Relaxed structures: In2Al2P3Sb

In In2Al2P3Sb, a fraction x of the Sb atoms was replaced by As. Every composition used one cell of 16 atoms with 2 of these sites, and the atoms and the lattice relaxed.

In2Al2P3Sb (Cm), relaxed in r2SCAN (VASP):
{"group": "Cm", "cell": {"a": 7.127, "b": 4.116, "c": 13.854, "beta": 99.89}, "sites": [["Al", "2a", 0.0057, 0, 0.0175], ["Al", "2a", 0.498, 0, 0.4936], ["In", "2a", 0.2431, 0, 0.7293], ["In", "2a", 0.2518, 0.5, 0.2554], ["P", "2a", 0.1811, 0, 0.5428], ["P", "2a", 0.1889, 0.5, 0.067], ["P", "2a", 0.4403, 0, 0.3208], ["Sb", "2a", 0.4412, 0.5, 0.8236]]}

In2Al2P3Sb (Cm), relaxed in PBEsol (VASP):
{"group": "Cm", "cell": {"a": 7.097, "b": 4.099, "c": 13.826, "beta": 99.86}, "sites": [["Al", "2a", 0.0063, 0, 0.0187], ["Al", "2a", 0.498, 0, 0.4936], ["In", "2a", 0.2426, 0, 0.7282], ["In", "2a", 0.2518, 0.5, 0.2553], ["P", "2a", 0.1808, 0, 0.5424], ["P", "2a", 0.1891, 0.5, 0.0672], ["P", "2a", 0.4402, 0, 0.3205], ["Sb", "2a", 0.4413, 0.5, 0.8241]]}

In4Al4P6SbAs (Cm), relaxed in PBEsol (VASP):
{"group": "Cm", "cell": {"a": 26.934, "b": 4.075, "c": 7.056, "beta": 94.99}, "sites": [["Al", "2a", 0.2503, 0, 0.7518], ["Al", "2a", 0.2534, 0.5, 0.2504], ["Al", "2a", 0.4911, 0, 0.4965], ["Al", "2a", 0.4968, 0.5, 0.0001], ["As", "2a", 0.0888, 0, 0.0291], ["In", "2a", 0.1304, 0.5, 0.8886], ["In", "2a", 0.1336, 0, 0.3642], ["In", "2a", 0.3726, 0.5, 0.6271], ["In", "2a", 0.3742, 0, 0.1218], ["P", "2a", 0.2254, 0.5, 0.9118], ["P", "2a", 0.2279, 0, 0.4071], ["P", "2a", 0.3383, 0, 0.7802], ["P", "2a", 0.3412, 0.5, 0.2798], ["P", "2a", 0.4679, 0.5, 0.6594], ["P", "2a", 0.4695, 0, 0.1536], ["Sb", "2a", 0.0885, 0.5, 0.5285]]}

In2Al2P3As (Cm), relaxed in r2SCAN (VASP):
{"group": "Cm", "cell": {"a": 7.012, "b": 4.049, "c": 13.499, "beta": 99.97}, "sites": [["Al", "2a", 0.0019, 0, 0.0056], ["Al", "2a", 0.4994, 0, 0.4982], ["As", "2a", 0.4407, 0.5, 0.8221], ["In", "2a", 0.2476, 0, 0.7431], ["In", "2a", 0.2503, 0.5, 0.2509], ["P", "2a", 0.1836, 0, 0.5509], ["P", "2a", 0.1861, 0.5, 0.0582], ["P", "2a", 0.4403, 0, 0.321]]}

In2Al2P3As (Cm), relaxed in PBEsol (VASP):
{"group": "Cm", "cell": {"a": 6.999, "b": 4.042, "c": 13.459, "beta": 99.99}, "sites": [["Al", "2a", 0.0005, 0.5, 0.5016], ["Al", "2a", 0.4979, 0.5, 0.9938], ["As", "2a", 0.0595, 0, 0.1781], ["In", "2a", 0.2497, 0, 0.749], ["In", "2a", 0.2525, 0.5, 0.2573], ["P", "2a", 0.0598, 0.5, 0.6794], ["P", "2a", 0.3138, 0, 0.9415], ["P", "2a", 0.3164, 0.5, 0.4492]]}
